Relaxed structures: CoAl3

Films of CoAl3 with (0001) faces were cut to different thicknesses. Each has the bulk's composition, and bare surfaces. The in-plane lattice was held at the bulk's, and all atoms relaxed.

CoAl3 (P63/mmc), relaxed in BEEF-vdW (VASP):
{"group": "P6_3/mmc", "cell": {"a": 4.151, "c": 7.555}, "sites": [["Al", "2b", 0, 0, 0.25], ["Al", "4f", "1/3", "2/3", 0.5768], ["Co", "2c", "1/3", "2/3", 0.25]]}

CoAl3 (P63/mmc), relaxed in r2SCAN+rVV10 (our DFT code):
{"group": "P6_3/mmc", "cell": {"a": 4.11, "c": 7.488}, "sites": [["Al", "2b", 0, 0, 0.25], ["Al", "4f", "1/3", "2/3", 0.5773], ["Co", "2c", "1/3", "2/3", 0.25]]}

The (0001) surface of CoAl3 (P63/mmc), 3.7 Å film, spin-polarized, relaxed in r2SCAN (our DFT code):
4
Lattice="4.1159 0 0 -2.0579 3.5644 0 0 0 15.5944" pbc="T T F"
Al 0 2.376 6.538
Al 0 0 7.797
Co 2.058 1.188 7.797
Al 0 2.376 9.057

The (0001) surface of CoAl3 (P63/mmc), 3.7 Å film, spin-polarized, relaxed in PBEsol (GPAW):
4
Lattice="4.1259 0 0 -2.0629 3.5731 0 0 0 15.5944" pbc="T T F"
Al 0 2.382 6.532
Al 0 0 7.797
Co 2.063 1.191 7.797
Al 0 2.382 9.062

The (0001) surface of CoAl3 (P63/mmc), 3.7 Å film, spin-polarized, relaxed in BEEF-vdW (VASP):
4
Lattice="4.1512 0 0 -2.0756 3.595 0 0 0 15.5944" pbc="T T F"
Al 0 2.397 6.513
Al 0 0 7.797
Co 2.076 1.198 7.797
Al 0 2.397 9.081

The (0001) surface of CoAl3 (P63/mmc), 3.7 Å film, spin-polarized, relaxed in r2SCAN+rVV10 (our DFT code):
4
Lattice="4.1101 0 0 -2.055 3.5594 0 0 0 15.5944" pbc="T T F"
Al 0 2.373 6.536
Al 0 0 7.797
Co 2.055 1.186 7.797
Al 0 2.373 9.058

The (0001) surface of CoAl3 (P63/mmc), 7.5 Å film, relaxed in r2SCAN (our DFT code):
8
Lattice="4.1159 0 0 -2.0579 3.5644 0 0 0 19.3385" pbc="T T F"
Al 0 2.376 6.585
Al 0 0 7.677
Co 2.058 1.188 7.796
Al 0 2.376 9.116
Al 2.058 1.188 10.222
Co 0 2.376 11.542
Al 0 0 11.661
Al 2.058 1.188 12.753

The (0001) surface of CoAl3 (P63/mmc), 7.5 Å film, relaxed in PBEsol (GPAW):
8
Lattice="4.1259 0 0 -2.0629 3.5731 0 0 0 19.3385" pbc="T T F"
Al 0 2.382 6.56
Al 0 0 7.685
Co 2.063 1.191 7.797
Al 0 2.382 9.112
Al 2.063 1.191 10.226
Co 0 2.382 11.542
Al 0 0 11.654
Al 2.063 1.191 12.779

The (0001) surface of CoAl3 (P63/mmc), 7.5 Å film, relaxed in BEEF-vdW (VASP):
8
Lattice="4.1512 0 0 -2.0756 3.595 0 0 0 19.3385" pbc="T T F"
Al 0 2.397 6.526
Al 0 0 7.667
Co 2.076 1.198 7.782
Al 0 2.397 9.103
Al 2.076 1.198 10.235
Co 0 2.397 11.556
Al 0 0 11.672
Al 2.076 1.198 12.812

The (0001) surface of CoAl3 (P63/mmc), 7.5 Å film, relaxed in r2SCAN+rVV10 (our DFT code):
8
Lattice="4.1101 0 0 -2.055 3.5594 0 0 0 19.3385" pbc="T T F"
Al 0 2.373 6.583
Al 0 0 7.683
Co 2.055 1.186 7.8
Al 0 2.373 9.115
Al 2.055 1.186 10.224
Co 0 2.373 11.539
Al 0 0 11.656
Al 2.055 1.186 12.755

The (0001) surface of CoAl3 (P63/mmc), 11.2 Å film, relaxed in r2SCAN (our DFT code):
12
Lattice="4.1159 0 0 -2.0579 3.5644 0 0 0 23.0826" pbc="T T F"
Al 0 2.376 6.569
Al 0 0 7.663
Co 2.058 1.188 7.808
Al 0 2.376 9.097
Al 2.058 1.188 10.24
Al 0 0 11.541
Co 0 2.376 11.541
Al 2.058 1.188 12.843
Al 0 2.376 13.985
Co 2.058 1.188 15.274
Al 0 0 15.419
Al 0 2.376 16.513

The (0001) surface of CoAl3 (P63/mmc), 11.2 Å film, relaxed in PBEsol (GPAW):
12
Lattice="4.1259 0 0 -2.0629 3.5731 0 0 0 23.0826" pbc="T T F"
Al 0 2.382 6.549
Al 0 0 7.674
Co 2.063 1.191 7.805
Al 0 2.382 9.094
Al 2.063 1.191 10.237
Al 0 0 11.541
Co 0 2.382 11.541
Al 2.063 1.191 12.846
Al 0 2.382 13.989
Co 2.063 1.191 15.278
Al 0 0 15.409
Al 0 2.382 16.533

The (0001) surface of CoAl3 (P63/mmc), 11.2 Å film, relaxed in BEEF-vdW (VASP):
12
Lattice="4.1512 0 0 -2.0756 3.595 0 0 0 23.0826" pbc="T T F"
Al 0 2.397 6.495
Al 0 0 7.639
Co 2.076 1.198 7.779
Al 0 2.397 9.069
Al 2.076 1.198 10.228
Al 0 0 11.541
Co 0 2.397 11.541
Al 2.076 1.198 12.854
Al 0 2.397 14.013
Co 2.076 1.198 15.303
Al 0 0 15.444
Al 0 2.397 16.588

The (0001) surface of CoAl3 (P63/mmc), 11.2 Å film, relaxed in r2SCAN+rVV10 (our DFT code):
12
Lattice="4.1101 0 0 -2.055 3.5594 0 0 0 23.0826" pbc="T T F"
Al 0 2.373 6.571
Al 0 0 7.673
Co 2.055 1.186 7.813
Al 0 2.373 9.1
Al 2.055 1.186 10.242
Al 0 0 11.541
Co 0 2.373 11.541
Al 2.055 1.186 12.841
Al 0 2.373 13.983
Co 2.055 1.186 15.269
Al 0 0 15.41
Al 0 2.373 16.512

The (0001) surface of CoAl3 (P63/mmc), 15.0 Å film, relaxed in r2SCAN (our DFT code):
16
Lattice="4.1159 0 0 -2.0579 3.5644 0 0 0 26.8267" pbc="T T F"
Al 0 2.376 6.571
Al 0 0 7.662
Co 2.058 1.188 7.803
Al 0 2.376 9.097
Al 2.058 1.188 10.235
Al 0 0 11.528
Co 0 2.376 11.543
Al 2.058 1.188 12.832
Al 0 2.376 13.995
Al 0 0 15.298
Co 2.058 1.188 15.284
Al 0 2.376 16.592
Al 2.058 1.188 17.729
Co 0 2.376 19.023
Al 0 0 19.164
Al 2.058 1.188 20.256

The (0001) surface of CoAl3 (P63/mmc), 15.0 Å film, relaxed in PBEsol (GPAW):
16
Lattice="4.1259 0 0 -2.0629 3.5731 0 0 0 26.8267" pbc="T T F"
Al 0 2.382 6.548
Al 0 0 7.671
Co 2.063 1.191 7.8
Al 0 2.382 9.093
Al 2.063 1.191 10.231
Al 0 0 11.527
Co 0 2.382 11.541
Al 2.063 1.191 12.835
Al 0 2.382 13.992
Al 0 0 15.299
Co 2.063 1.191 15.286
Al 0 2.382 16.596
Al 2.063 1.191 17.734
Co 0 2.382 19.027
Al 0 0 19.155
Al 2.063 1.191 20.279

The (0001) surface of CoAl3 (P63/mmc), 15.0 Å film, relaxed in BEEF-vdW (VASP):
16
Lattice="4.1512 0 0 -2.0756 3.595 0 0 0 26.8267" pbc="T T F"
Al 0 2.397 6.472
Al 0 0 7.618
Co 2.076 1.198 7.762
Al 0 2.397 9.05
Al 2.076 1.198 10.207
Al 0 0 11.511
Co 0 2.397 11.527
Al 2.076 1.198 12.829
Al 0 2.397 13.998
Al 0 0 15.316
Co 2.076 1.198 15.3
Al 0 2.397 16.619
Al 2.076 1.198 17.777
Co 0 2.397 19.065
Al 0 0 19.208
Al 2.076 1.198 20.355

The (0001) surface of CoAl3 (P63/mmc), 15.0 Å film, relaxed in r2SCAN+rVV10 (our DFT code):
16
Lattice="4.1101 0 0 -2.055 3.5594 0 0 0 26.8267" pbc="T T F"
Al 0 2.373 6.575
Al 0 0 7.675
Co 2.055 1.186 7.812
Al 0 2.373 9.102
Al 2.055 1.186 10.24
Al 0 0 11.531
Co 0 2.373 11.546
Al 2.055 1.186 12.833
Al 0 2.373 13.994
Al 0 0 15.295
Co 2.055 1.186 15.281
Al 0 2.373 16.587
Al 2.055 1.186 17.725
Co 0 2.373 19.015
Al 0 0 19.152
Al 2.055 1.186 20.252
